Relaxed structures: Al3PSb2

Biaxial strain was applied to Al3PSb2 in the (110) plane. Positive strain is tensile. Indices refer to the conventional cell of the ordered crystal (I-4m2). The atoms and the rest of the lattice relaxed, so that the only stress is the imposed one.

Al3PSb2 (I-4m2), relaxed in vdW-DF-C09 (SIESTA):
{"group": "I-4m2", "cell": {"a": 4.219, "c": 17.832}, "sites": [["Al", "2a", 0, 0, 0], ["Al", "4e", 0, 0, 0.3212], ["P", "2d", 0, 0.5, 0.75], ["Sb", "4f", 0, 0.5, 0.0895]]}

Al3PSb2 (I-4m2), -1% biaxial strain in the (110) plane, relaxed in r2SCAN (VASP):
{"group": "F222", "cell": {"a": 5.884, "b": 5.999, "c": 17.638}, "sites": [["Al", "4a", 0, 0, 0], ["Al", "8g", 0, 0, 0.3207], ["P", "4c", 0.25, 0.25, 0.25], ["Sb", "8h", 0.25, 0.25, 0.5896]]}

Al3PSb2 (I-4m2), -1% biaxial strain in the (110) plane, relaxed in PBEsol (VASP):
{"group": "F222", "cell": {"a": 5.878, "b": 5.996, "c": 17.574}, "sites": [["Al", "4a", 0, 0, 0], ["Al", "8g", 0, 0, 0.3205], ["P", "4c", 0.25, 0.25, 0.25], ["Sb", "8h", 0.25, 0.25, 0.5897]]}

Al3PSb2 (I-4m2), -1% biaxial strain in the (110) plane, relaxed in vdW-DF-C09 (SIESTA):
{"group": "F222", "cell": {"a": 5.907, "b": 6.026, "c": 17.654}, "sites": [["Al", "4a", 0, 0, 0], ["Al", "8g", 0, 0, 0.321], ["P", "4c", 0.25, 0.25, 0.25], ["Sb", "8h", 0.25, 0.25, 0.5896]]}

Al3PSb2 (I-4m2), -0.5% biaxial strain in the (110) plane, relaxed in r2SCAN (VASP):
{"group": "F222", "cell": {"a": 5.914, "b": 5.972, "c": 17.727}, "sites": [["Al", "4a", 0, 0, 0], ["Al", "8g", 0, 0, 0.3208], ["P", "4c", 0.25, 0.25, 0.25], ["Sb", "8h", 0.25, 0.25, 0.5895]]}

Al3PSb2 (I-4m2), -0.5% biaxial strain in the (110) plane, relaxed in PBEsol (VASP):
{"group": "F222", "cell": {"a": 5.907, "b": 5.967, "c": 17.663}, "sites": [["Al", "4a", 0, 0, 0], ["Al", "8g", 0, 0, 0.3206], ["P", "4c", 0.25, 0.25, 0.25], ["Sb", "8h", 0.25, 0.25, 0.5897]]}

Al3PSb2 (I-4m2), -0.5% biaxial strain in the (110) plane, relaxed in vdW-DF-C09 (SIESTA):
{"group": "F222", "cell": {"a": 5.937, "b": 5.996, "c": 17.743}, "sites": [["Al", "4a", 0, 0, 0], ["Al", "8g", 0, 0, 0.3211], ["P", "4c", 0.25, 0.25, 0.25], ["Sb", "8h", 0.25, 0.25, 0.5895]]}

Al3PSb2 (I-4m2), +0.5% biaxial strain in the (110) plane, relaxed in r2SCAN (VASP):
{"group": "F222", "cell": {"a": 5.916, "b": 5.974, "c": 17.905}, "sites": [["Al", "4a", 0, 0, 0], ["Al", "8g", 0, 0, 0.321], ["P", "4d", 0.25, 0.25, 0.75], ["Sb", "8h", 0.25, 0.25, 0.0894]]}

Al3PSb2 (I-4m2), +0.5% biaxial strain in the (110) plane, relaxed in PBEsol (VASP):
{"group": "F222", "cell": {"a": 5.907, "b": 5.967, "c": 17.841}, "sites": [["Al", "4a", 0, 0, 0], ["Al", "8g", 0, 0, 0.3208], ["P", "4d", 0.25, 0.25, 0.75], ["Sb", "8h", 0.25, 0.25, 0.0896]]}

Al3PSb2 (I-4m2), +0.5% biaxial strain in the (110) plane, relaxed in vdW-DF-C09 (SIESTA):
{"group": "F222", "cell": {"a": 5.936, "b": 5.996, "c": 17.922}, "sites": [["Al", "4a", 0, 0, 0], ["Al", "8g", 0, 0, 0.3213], ["P", "4d", 0.25, 0.25, 0.75], ["Sb", "8h", 0.25, 0.25, 0.0894]]}

Al3PSb2 (I-4m2), +1% biaxial strain in the (110) plane, relaxed in r2SCAN (VASP):
{"group": "F222", "cell": {"a": 5.887, "b": 6.003, "c": 17.994}, "sites": [["Al", "4a", 0, 0, 0], ["Al", "8g", 0, 0, 0.3211], ["P", "4d", 0.25, 0.25, 0.75], ["Sb", "8h", 0.25, 0.25, 0.0894]]}

Al3PSb2 (I-4m2), +1% biaxial strain in the (110) plane, relaxed in PBEsol (VASP):
{"group": "F222", "cell": {"a": 5.877, "b": 5.997, "c": 17.929}, "sites": [["Al", "4a", 0, 0, 0], ["Al", "8g", 0, 0, 0.3209], ["P", "4d", 0.25, 0.25, 0.75], ["Sb", "8h", 0.25, 0.25, 0.0895]]}

Al3PSb2 (I-4m2), +1% biaxial strain in the (110) plane, relaxed in vdW-DF-C09 (SIESTA):
{"group": "F222", "cell": {"a": 5.905, "b": 6.026, "c": 18.011}, "sites": [["Al", "4a", 0, 0, 0], ["Al", "8g", 0, 0, 0.3214], ["P", "4d", 0.25, 0.25, 0.75], ["Sb", "8h", 0.25, 0.25, 0.0894]]}

Al3PSb2 (I-4m2), +1% biaxial strain in the (110) plane, other dimensions held, relaxed in r2SCAN (VASP):
{"group": "F222", "cell": {"a": 5.944, "b": 6.003, "c": 17.994}, "sites": [["Al", "4a", 0, 0, 0], ["Al", "8g", 0, 0, 0.3211], ["P", "4d", 0.25, 0.25, 0.75], ["Sb", "8h", 0.25, 0.25, 0.0894]]}

Al3PSb2 (I-4m2), +1% biaxial strain in the (110) plane, other dimensions held, relaxed in PBEsol (VASP):
{"group": "F222", "cell": {"a": 5.937, "b": 5.997, "c": 17.929}, "sites": [["Al", "4a", 0, 0, 0], ["Al", "8g", 0, 0, 0.3209], ["P", "4d", 0.25, 0.25, 0.75], ["Sb", "8h", 0.25, 0.25, 0.0895]]}

Al3PSb2 (I-4m2), +1% biaxial strain in the (110) plane, other dimensions held, relaxed in vdW-DF-C09 (SIESTA):
{"group": "F222", "cell": {"a": 5.966, "b": 6.026, "c": 18.011}, "sites": [["Al", "4a", 0, 0, 0], ["Al", "8g", 0, 0, 0.3214], ["P", "4d", 0.25, 0.25, 0.75], ["Sb", "8h", 0.25, 0.25, 0.0894]]}
